Relaxed structures from a DFT study of interstitial Fe in MgO (Fm-3m)

They can include metastable forms, forms that only their symmetry keeps from distorting, and reference structures, such as a clean host or a free molecule. Many lattices were held, and may come from another functional.

A supercell with the defect (1 Fe, 32 Mg and 32 O atoms, charge +1, net moment 3 μB), relaxed in r2SCAN:
65
Lattice="0 8.3859 0 -8.3859 0 0 0 0 8.3859" pbc="T T T"
Mg -4.203 0.005 0.003
O -4.069 2.13 0.045
Mg -2.092 2.094 0.019
O -0.105 2.065 0.043
Mg -8.381 4.183 0.003
O -2.067 4.208 0.004
O -6.256 4.317 0.045
Mg -6.292 6.293 0.019
O -4.177 6.318 0.004
Mg -2.095 6.29 0.007
O -0.016 6.262 0.005
O -6.32 8.28 0.043
O -2.124 8.37 0.005
Mg -0.113 8.273 0.063
Mg -5.837 2.549 0.484
O -4.19 0.018 2.099
O -2.068 2.099 2.115
Mg -0.004 2.09 2.107
O -8.367 4.195 2.099
O -4.206 4.18 2.08
Mg -2.077 4.202 2.102
O -6.287 6.318 2.115
Mg -4.183 6.309 2.102
O -2.098 6.287 2.101
Mg -0.011 6.286 2.108
Mg -6.296 8.382 2.107
Mg -2.1 8.375 2.108
O -0.01 8.375 2.105
O -6.272 2.114 2.218
Mg -4.068 2.079 2.202
Mg -6.307 4.318 2.202
Mg -6.272 2.114 4.163
O -4.154 2.099 4.192
Mg -2.112 2.097 4.166
O -0.017 2.097 4.165
O -6.286 4.232 4.192
Mg -4.183 4.203 4.205
O -2.092 4.196 4.192
Mg -0.002 4.212 4.182
Mg -6.289 6.273 4.166
O -4.19 6.294 4.192
Mg -2.096 6.289 4.191
O -0.001 6.285 4.195
O -6.289 8.369 4.165
Mg -4.174 8.384 4.182
O -2.1 8.385 4.195
Mg -0.015 8.37 4.182
Mg -0.237 2.159 6.11
O -6.121 2.265 6.072
Mg -6.227 8.148 6.11
Mg -4.155 2.112 6.279
O -2.15 2.096 6.275
Mg -6.273 4.231 6.279
O -4.164 4.222 6.307
Mg -2.108 4.222 6.285
O -0.011 4.174 6.286
O -6.29 6.235 6.275
Mg -4.163 6.277 6.286
O -2.099 6.287 6.289
Mg -0.024 6.266 6.289
O -4.212 8.374 6.286
Mg -2.12 8.362 6.289
O -0.033 8.353 6.288
Fe -6.924 1.462 7.431
Mg -4.078 4.307 8.37

A supercell with the defect (1 Fe, 108 Mg and 108 O atoms, charge +1, net moment 3 μB), relaxed in r2SCAN:
217
Lattice="0 12.5789 0 -12.5789 0 0 0 0 12.5789" pbc="T T T"
Mg -8.392 0 0.001
O -8.249 2.136 0.049
Mg -6.244 2.102 0.012
O -4.195 2.096 0.004
Mg -2.144 2.087 0.012
O -0.119 2.057 0.039
O -6.25 4.22 0.008
Mg -4.184 4.206 0.006
Mg 0 4.187 0.001
O -10.443 4.33 0.049
Mg -10.477 6.335 0.012
O -8.358 6.328 0.008
Mg -6.256 6.323 0.004
O -4.183 6.297 0.003
Mg -2.097 6.291 0.004
O -0.002 6.287 0.001
O -10.483 8.383 0.005
Mg -8.373 8.395 0.006
O -6.281 8.396 0.003
Mg -4.193 8.386 0.003
O -2.104 8.377 0.002
Mg -0.014 8.374 0.003
Mg -10.492 10.435 0.013
Mg -2.129 10.45 0.004
O -0.026 10.445 0.004
Mg -6.288 10.481 0.004
O -4.202 10.475 0.002
O -10.522 12.461 0.039
O -6.292 12.577 0.001
Mg -4.205 12.565 0.003
O -2.134 12.553 0.004
Mg -0.12 12.459 0.065
Mg -10.021 2.557 0.509
O -8.385 0.016 2.103
O -6.248 2.101 2.127
Mg -4.184 2.098 2.113
O -2.105 2.094 2.109
Mg -0.013 2.089 2.124
O -12.563 4.194 2.103
O -8.4 4.179 2.09
Mg -6.261 4.208 2.11
O -4.182 4.199 2.102
Mg -2.095 4.195 2.101
O -10.478 6.331 2.127
Mg -8.371 6.317 2.11
O -6.285 6.294 2.101
Mg -4.185 6.296 2.103
O -2.093 6.289 2.099
Mg -0.013 6.307 2.102
Mg -10.481 8.395 2.114
O -8.38 8.396 2.102
Mg -6.283 8.394 2.103
O -4.193 8.386 2.1
Mg -2.102 8.384 2.103
O -0.004 8.384 2.102
O -10.485 10.474 2.109
Mg -8.383 10.484 2.101
O -6.29 10.486 2.099
Mg -4.195 10.477 2.102
O -2.102 10.477 2.1
Mg -0.008 10.459 2.118
Mg -10.49 12.566 2.124
Mg -6.272 12.566 2.102
O -4.195 12.575 2.101
Mg -2.119 12.571 2.118
O -0.011 12.568 2.111
Mg -8.248 2.075 2.232
Mg -10.504 4.33 2.232
O -10.46 2.119 2.251
O -6.286 0 4.195
Mg -10.478 2.101 4.243
O -8.356 2.101 4.231
Mg -6.253 2.099 4.224
O -4.185 2.098 4.2
Mg -2.103 2.097 4.198
O -0.006 2.098 4.203
O -10.478 4.222 4.231
Mg -8.37 4.209 4.218
O -6.283 4.2 4.194
Mg -4.185 4.202 4.197
O -2.094 4.197 4.193
Mg -0.013 4.2 4.212
Mg -10.481 6.326 4.224
O -8.379 6.295 4.194
Mg -6.28 6.299 4.199
O -4.19 6.293 4.194
Mg -2.098 6.294 4.196
O -0.001 6.293 4.195
O -10.481 8.394 4.201
Mg -8.377 8.394 4.197
O -6.286 8.389 4.194
Mg -4.192 8.387 4.196
O -2.098 8.385 4.194
Mg -0.006 8.385 4.198
Mg -10.482 10.476 4.198
O -8.382 10.485 4.193
Mg -6.285 10.481 4.196
O -4.194 10.481 4.194
Mg -2.103 10.476 4.196
O -0.005 10.478 4.196
O -10.481 12.572 4.203
Mg -8.379 12.565 4.212
Mg -4.193 12.573 4.198
O -2.101 12.574 4.196
Mg -0.007 12.571 4.201
O -10.48 2.099 6.281
Mg -8.36 2.102 6.289
O -6.274 2.098 6.288
Mg -4.197 2.097 6.282
O -2.109 2.096 6.278
Mg -0.017 2.096 6.274
Mg -10.477 4.218 6.29
O -8.376 4.203 6.291
Mg -6.28 4.204 6.292
O -4.19 4.198 6.288
Mg -2.103 4.201 6.284
O -0.005 4.198 6.286
O -10.48 6.305 6.288
Mg -8.375 6.298 6.292
O -6.284 6.295 6.289
Mg -4.191 6.295 6.288
O -2.097 6.291 6.289
Mg -0.006 6.297 6.287
Mg -10.481 8.382 6.282
O -8.381 8.388 6.288
Mg -6.284 8.388 6.288
O -4.192 8.386 6.289
Mg -2.101 8.384 6.288
O -0.004 8.384 6.288
O -10.483 10.47 6.278
Mg -8.378 10.476 6.284
O -6.288 10.482 6.289
Mg -4.195 10.478 6.288
O -2.1 10.479 6.288
Mg -0.01 10.472 6.281
Mg -10.483 12.562 6.274
O -8.381 12.574 6.286
Mg -6.282 12.573 6.287
O -4.195 12.575 6.288
Mg -2.106 12.569 6.281
O -0.006 12.573 6.283
Mg -10.465 2.114 8.299
Mg -2.158 2.094 8.329
O -0.027 2.095 8.338
Mg -10.484 10.422 8.33
O -10.484 12.552 8.339
Mg -8.361 0.001 8.356
O -8.351 2.098 8.352
Mg -6.28 2.1 8.371
O -4.208 2.096 8.373
O -10.481 4.227 8.352
Mg -8.375 4.204 8.379
O -6.282 4.201 8.384
Mg -4.197 4.202 8.378
O -2.1 4.19 8.384
Mg 0.001 4.218 8.355
Mg -10.478 6.299 8.371
O -8.377 6.297 8.384
Mg -6.282 6.297 8.382
O -4.191 6.292 8.384
Mg -2.102 6.292 8.38
O -0.005 6.289 8.385
O -10.482 8.371 8.373
Mg -8.376 8.382 8.378
O -6.287 8.388 8.384
Mg -4.193 8.385 8.382
O -2.1 8.382 8.383
Mg -0.01 8.375 8.379
O -8.389 10.479 8.384
Mg -6.286 10.477 8.38
O -4.196 10.479 8.383
Mg -2.107 10.472 8.378
O -0.002 10.47 8.378
O -6.289 12.574 8.385
Mg -4.204 12.569 8.379
O -2.108 12.577 8.378
Mg -0.019 12.559 8.357
O -10.318 2.26 10.24
Mg -0.252 2.158 10.29
Mg -10.421 12.327 10.291
Mg -8.332 2.116 10.461
O -6.282 2.099 10.479
Mg -4.216 2.095 10.472
O -2.175 2.094 10.457
Mg -10.463 4.246 10.461
O -8.351 4.227 10.494
Mg -6.265 4.211 10.471
O -4.197 4.2 10.48
Mg -2.135 4.222 10.481
O -0.011 4.177 10.476
O -10.48 6.297 10.48
Mg -8.368 6.313 10.471
O -6.277 6.301 10.483
Mg -4.193 6.3 10.48
O -2.1 6.288 10.481
Mg -0.008 6.291 10.481
Mg -10.484 8.363 10.472
O -8.378 8.382 10.48
Mg -6.279 8.385 10.479
O -4.194 8.385 10.481
Mg -2.107 8.376 10.478
O -0.008 8.372 10.48
O -10.485 10.404 10.457
Mg -8.357 10.444 10.481
Mg -0.029 10.443 10.474
O -6.291 10.479 10.481
Mg -4.202 10.472 10.478
O -2.112 10.467 10.479
Mg -2.136 12.549 10.474
O -0.038 12.541 10.47
O -8.402 12.568 10.476
Mg -6.287 12.57 10.481
O -4.206 12.571 10.48
Fe -11.109 1.471 11.621
O -2.097 4.19 12.577
Mg -8.26 4.318 12.557
O -8.389 10.482 12.577

A supercell with the defect (1 Fe, 32 Mg and 32 O atoms, charge +1, net moment 3 μB), relaxed in HSE06 with r2SCAN's correction to the forces for the k-mesh:
65
Lattice="0 8.3936 0 -8.3936 0 0 0 0 8.3936" pbc="T T T"
Mg -4.206 0.002 0.003
O -4.076 2.129 0.043
Mg -2.096 2.096 0.018
O -0.11 2.075 0.043
Mg -8.391 4.187 0.003
O -2.071 4.213 0.003
O -6.264 4.318 0.043
Mg -6.297 6.297 0.018
O -4.18 6.323 0.003
Mg -2.098 6.295 0.006
O -0.017 6.267 0.004
O -6.318 8.284 0.043
O -2.127 8.376 0.004
Mg -0.118 8.275 0.064
Mg -5.84 2.553 0.491
O -4.193 0.018 2.102
O -2.07 2.1 2.117
Mg -0.004 2.092 2.107
O -8.375 4.2 2.102
O -4.211 4.182 2.08
Mg -2.079 4.206 2.103
O -6.293 6.324 2.117
Mg -4.187 6.315 2.103
O -2.101 6.293 2.102
Mg -0.011 6.291 2.11
Mg -6.301 8.389 2.107
Mg -2.102 8.382 2.11
O -0.011 8.383 2.105
O -6.279 2.115 2.223
Mg -4.068 2.08 2.207
Mg -6.313 4.325 2.207
Mg -6.278 2.116 4.171
O -4.156 2.102 4.195
Mg -2.113 2.099 4.17
O -0.017 2.098 4.169
O -6.292 4.238 4.195
Mg -4.187 4.207 4.208
O -2.094 4.2 4.194
Mg -0.002 4.216 4.185
Mg -6.294 6.28 4.17
O -4.194 6.3 4.194
Mg -2.098 6.295 4.194
O -0.002 6.292 4.198
O -6.295 8.376 4.169
Mg -4.178 8.391 4.185
O -2.101 8.392 4.198
Mg -0.015 8.378 4.186
Mg -0.236 2.162 6.116
O -6.128 2.265 6.083
Mg -6.231 8.157 6.116
Mg -4.159 2.115 6.283
O -2.152 2.098 6.279
Mg -6.278 4.234 6.283
O -4.166 4.228 6.311
Mg -2.11 4.227 6.29
O -0.011 4.177 6.291
O -6.295 6.242 6.279
Mg -4.166 6.284 6.29
O -2.1 6.294 6.294
Mg -0.023 6.272 6.294
O -4.216 8.382 6.292
Mg -2.121 8.37 6.294
O -0.03 8.363 6.296
Fe -6.934 1.46 7.45
Mg -4.08 4.313 8.376

A supercell with the defect (1 Fe, 32 Mg and 32 O atoms, charge +1, net moment 3 μB), relaxed in PBEsol with r2SCAN's correction to the forces for the k-mesh:
65
Lattice="0 8.4158 0 -8.4158 0 0 0 0 8.4158" pbc="T T T"
Mg -4.219 0.012 0
O -4.073 2.14 0.048
Mg -2.095 2.101 0.016
O -0.097 2.068 0.035
Mg -8.403 4.197 0
O -2.069 4.222 0.002
O -6.275 4.342 0.048
Mg -6.314 6.32 0.016
O -4.193 6.346 0.002
Mg -2.103 6.312 0.004
O -0.016 6.282 0.002
O -6.347 8.32 0.034
O -2.134 8.4 0.002
Mg -0.12 8.295 0.053
Mg -5.847 2.568 0.494
Mg -6.319 0.004 2.112
O -4.207 0.021 2.105
Mg -8.412 2.097 2.113
O -2.069 2.106 2.12
O -8.395 4.209 2.105
O -4.221 4.194 2.087
Mg -2.082 4.216 2.108
O -6.31 6.347 2.12
Mg -4.199 6.334 2.108
O -2.106 6.309 2.106
Mg -0.011 6.308 2.112
Mg -2.107 8.405 2.112
O -0.01 8.406 2.106
O -6.292 2.124 2.235
Mg -4.076 2.087 2.215
Mg -6.329 4.34 2.216
Mg -6.296 2.119 4.184
O -4.171 2.107 4.214
Mg -2.118 2.103 4.182
O -0.015 2.102 4.177
O -6.309 4.244 4.214
Mg -4.199 4.217 4.222
O -2.1 4.208 4.205
Mg -0.002 4.224 4.197
Mg -6.312 6.298 4.183
O -4.207 6.315 4.205
Mg -2.105 6.31 4.204
O -0.002 6.305 4.206
O -6.313 8.4 4.178
Mg -4.192 8.413 4.197
O -2.11 8.414 4.206
Mg -0.017 8.398 4.194
Mg -0.233 2.158 6.132
O -6.157 2.257 6.11
Mg -6.258 8.184 6.134
Mg -4.171 2.116 6.31
O -2.158 2.102 6.297
Mg -6.299 4.244 6.31
O -4.183 4.232 6.331
Mg -2.115 4.234 6.307
O -0.01 4.187 6.308
O -6.313 6.258 6.297
Mg -4.182 6.301 6.307
O -2.11 6.305 6.31
Mg -0.026 6.285 6.307
O -4.228 8.405 6.308
Mg -2.13 8.389 6.307
O -0.043 8.373 6.302
Fe -6.949 1.471 7.479
Mg -4.087 4.328 8.4
